Relaxed structures: Sr2NbTiO6

A uniaxial stress strained Sr2NbTiO6 along [001]. Positive strain is tensile. The atoms and the rest of the lattice relaxed, so that the only stress is the imposed one.

Sr2NbTiO6 (P4/mmm), -2% uniaxial strain along [001], relaxed in PBE:
{"group": "P4/mmm", "cell": {"a": 4.02, "c": 7.85}, "sites": [["Nb", "1b", 0, 0, 0.5], ["O", "2e", 0, 0.5, 0.5], ["O", "2f", 0, 0.5, 0], ["O", "2g", 0, 0, 0.2479], ["Sr", "2h", 0.5, 0.5, 0.2339], ["Ti", "1a", 0, 0, 0]]}

Sr2NbTiO6 (P4/mmm), -1% uniaxial strain along [001], relaxed in PBE:
{"group": "P4/mmm", "cell": {"a": 4.012, "c": 7.93}, "sites": [["Nb", "1b", 0, 0, 0.5], ["O", "2e", 0, 0.5, 0.5], ["O", "2f", 0, 0.5, 0], ["O", "2g", 0, 0, 0.2482], ["Sr", "2h", 0.5, 0.5, 0.2336], ["Ti", "1a", 0, 0, 0]]}

Sr2NbTiO6 (P4/mmm), +1% uniaxial strain along [001], relaxed in PBE:
{"group": "P4/mmm", "cell": {"a": 3.995, "c": 8.091}, "sites": [["Nb", "1b", 0, 0, 0.5], ["O", "2e", 0, 0.5, 0.5], ["O", "2f", 0, 0.5, 0], ["O", "2g", 0, 0, 0.2489], ["Sr", "2h", 0.5, 0.5, 0.233], ["Ti", "1a", 0, 0, 0]]}

Sr2NbTiO6 (P4/mmm), +2% uniaxial strain along [001], relaxed in PBE:
{"group": "P4/mmm", "cell": {"a": 3.987, "c": 8.171}, "sites": [["Nb", "1b", 0, 0, 0.5], ["O", "2e", 0, 0.5, 0.5], ["O", "2f", 0, 0.5, 0], ["O", "2g", 0, 0, 0.2493], ["Sr", "2h", 0.5, 0.5, 0.2327], ["Ti", "1a", 0, 0, 0]]}

Sr2NbTiO6 (P4/mmm), +2% uniaxial strain along [001], other dimensions held, relaxed in PBE:
{"group": "P4/mmm", "cell": {"a": 4.003, "c": 8.171}, "sites": [["Nb", "1b", 0, 0, 0.5], ["O", "2e", 0, 0.5, 0.5], ["O", "2f", 0, 0.5, 0], ["O", "2g", 0, 0, 0.2494], ["Sr", "2h", 0.5, 0.5, 0.2326], ["Ti", "1a", 0, 0, 0]]}
